Ru7Mn3 (P3m1)

Ru7Mn3 was modelled from Fe7Co3 (P3m1; itself made from Fe by substitution) by replacing Co by Mn, then replacing Fe by Ru.

VASP relaxed the cell in r2SCAN, with PBE PAW potentials (Mn_pv, Ru_pv), a 500 eV cutoff, Gaussian smearing of 0.1 eV. A copy was also relaxed with PBEsol (Quantum ESPRESSO) and the machine-learned potential PET-OMat-S.

Computing times, on virtual CPUs of a shared Intel Xeon server
Method | k-points | One run
r2SCAN (VASP) | 15×15×2 | not given
r2SCAN (GPAW) | 15×15×2 | 5.9 min on 8 CPUs
PBEsol (Quantum ESPRESSO) | 15×15×2 | not given
PET-OMat-S | n/a | under 1 s on 1 CPU
One run is the wall time to compute the 10-atom cell from scratch, at fixed geometry with those k-points, plus any analysis of its bands, orbitals and charges, which differs between methods.

The properties listed below are for a state with no moment on Mn. The formation energy's elemental references include antiferromagnetic fcc Mn. The density of states is a broadened average over interpolated bands, and can be 20% or more from the value at the Fermi level itself.

The crystal is trigonal (P3m1). Its primitive cell in POSCAR format:
Ru7Mn3
1.0
0 1.3313 -2.3059
0 1.3313 2.3059
20.7203 0 0
Ru Mn
7 3
Direct
0.6667 0.3333 0.1413
0.3333 0.6667 0.2459
0.6667 0.3333 0.3497
0.3333 0.6667 0.4551
0.3333 0.6667 0.6477
0.6667 0.3333 0.753
0.3333 0.6667 0.8574
0.3333 0.6667 0.0441
0.6667 0.3333 0.5514
0.6667 0.3333 0.9545

Property | Method and value
Formation energy (eV/atom) | r2SCAN gives 0.189, PBEsol gives 0.022, PET-OMat-S gives 0.027
Volume per atom (Å³) | r2SCAN gives 12.72, PBEsol gives 12.51, PET-OMat-S gives 12.93
Bulk modulus (GPa) | PET-OMat-S gives 295
Density of states at E_F (states/eV per atom) | r2SCAN gives 0.97, PBEsol gives 0.97

It has no band gap in r2SCAN, and the states at the Fermi level are mainly Ru d and Mn d.

At 0 K, PET-OMat-S finds no imaginary vibration at the zone centre. In r2SCAN it is unstable against its elements.